Relaxed structures: InN

In InN, one N atom in 16 was replaced by F, Cl or Br. All runs used one cell of 32 atoms, in which the atoms and the lattice relaxed.

F substituting for N in InN (Fm-3m), 1 in 16, relaxed in r2SCAN (VASP):
{"group": "Im-3m", "cell": {"a": 9.425}, "sites": [["F", "2a", 0, 0, 0], ["In", "8c", 0.25, 0.25, 0.25], ["In", "12d", 0, 0.25, 0.5], ["In", "12e", 0, 0, 0.262], ["N", "6b", 0, 0, 0.5], ["N", "24h", 0, 0.2467, 0.2467]]}

F substituting for N in InN (Fm-3m), 1 in 16, relaxed in PBEsol (Quantum ESPRESSO):
{"group": "Im-3m", "cell": {"a": 9.377}, "sites": [["F", "2a", 0, 0, 0], ["In", "8c", 0.25, 0.25, 0.25], ["In", "12d", 0, 0.25, 0.5], ["In", "12e", 0, 0, 0.2619], ["N", "6b", 0, 0, 0.5], ["N", "24h", 0, 0.2467, 0.2467]]}

Cl substituting for N in InN (Fm-3m), 1 in 16, relaxed in r2SCAN (VASP):
{"group": "Im-3m", "cell": {"a": 9.507}, "sites": [["Cl", "2a", 0, 0, 0], ["In", "8c", 0.25, 0.25, 0.25], ["In", "12d", 0, 0.25, 0.5], ["In", "12e", 0, 0, 0.2718], ["N", "6b", 0, 0, 0.5], ["N", "24h", 0, 0.249, 0.249]]}

Cl substituting for N in InN (Fm-3m), 1 in 16, relaxed in PBEsol (Quantum ESPRESSO):
{"group": "Im-3m", "cell": {"a": 9.458}, "sites": [["Cl", "2a", 0, 0, 0], ["In", "8c", 0.25, 0.25, 0.25], ["In", "12d", 0, 0.25, 0.5], ["In", "12e", 0, 0, 0.2715], ["N", "6b", 0, 0, 0.5], ["N", "24h", 0, 0.2489, 0.2489]]}

Br substituting for N in InN (Fm-3m), 1 in 16, relaxed in r2SCAN (VASP):
{"group": "Im-3m", "cell": {"a": 9.545}, "sites": [["Br", "2a", 0, 0, 0], ["In", "8c", 0.25, 0.25, 0.25], ["In", "12d", 0, 0.25, 0.5], ["In", "12e", 0, 0, 0.2753], ["N", "6b", 0, 0, 0.5], ["N", "24h", 0, 0.2505, 0.2505]]}

Br substituting for N in InN (Fm-3m), 1 in 16, relaxed in PBEsol (Quantum ESPRESSO):
{"group": "Im-3m", "cell": {"a": 9.497}, "sites": [["Br", "2a", 0, 0, 0], ["In", "8c", 0.25, 0.25, 0.25], ["In", "12d", 0, 0.25, 0.5], ["In", "12e", 0, 0, 0.2752], ["N", "6b", 0, 0, 0.5], ["N", "24h", 0, 0.2504, 0.2504]]}
